Trigonal Nb4ZrN5 from first principles

Nb4ZrN5 was derived from Nb4VN5 (R-3m; itself made from NbN by substitution) by replacing V by Ta, then replacing Ta by Zr.

VASP relaxed the cell in LDA, with PBE PAW potentials (N, Zr_sv, Nb_sv), a 520 eV cutoff, Gaussian smearing of 0.1 eV. A copy was also relaxed with the machine-learned potential MACE-MPA-0.

Computing times, on virtual CPUs of a shared server
Method | k-points | One run
LDA (VASP) | 11×11×11 | 2.5 min on 6 CPUs
r2SCAN (VASP) | 11×11×11 | 5.6 min on 8 CPUs
MACE-MPA-0 | n/a | under 1 s on 1 CPU
One run is the wall time to compute the 10-atom cell from scratch, at fixed geometry with those k-points, plus any analysis of its bands, orbitals and charges, which differs between methods.

A machine-learned potential finds that this structure, once disturbed, distorts and gains at least 52 meV per atom. The density of states is a broadened average over interpolated bands, and can be 20% or more from the value at the Fermi level itself.

The crystal is trigonal (R-3m). Its primitive cell in extended XYZ format, in Å:
10
Lattice="1.5549 2.6932 0 -1.5549 2.6932 0 0 -1.7955 12.6294" pbc="T T T"
N 0 3.591 4.98
N 0 1.795 2.469
N 0 0 0
N 0 1.795 10.161
N 0 0 7.65
Zr 0 1.795 6.315
Nb 0 0 3.737
Nb 0 3.591 1.237
Nb 0 0 11.393
Nb 0 3.591 8.893

Property | Method and value
Formation energy (eV/atom) | LDA gives −1.579, MACE-MPA-0 gives −1.099
Volume per atom (Å³) | LDA gives 10.58, MACE-MPA-0 gives 11.26
Density of states at E_F (states/eV per atom) | LDA gives 0.46

It has no band gap in LDA, and the states at the Fermi level are mainly Nb d.

At 0 K, MACE-MPA-0 finds it unstable, with imaginary vibration at the zone centre (down to 42i cm⁻¹).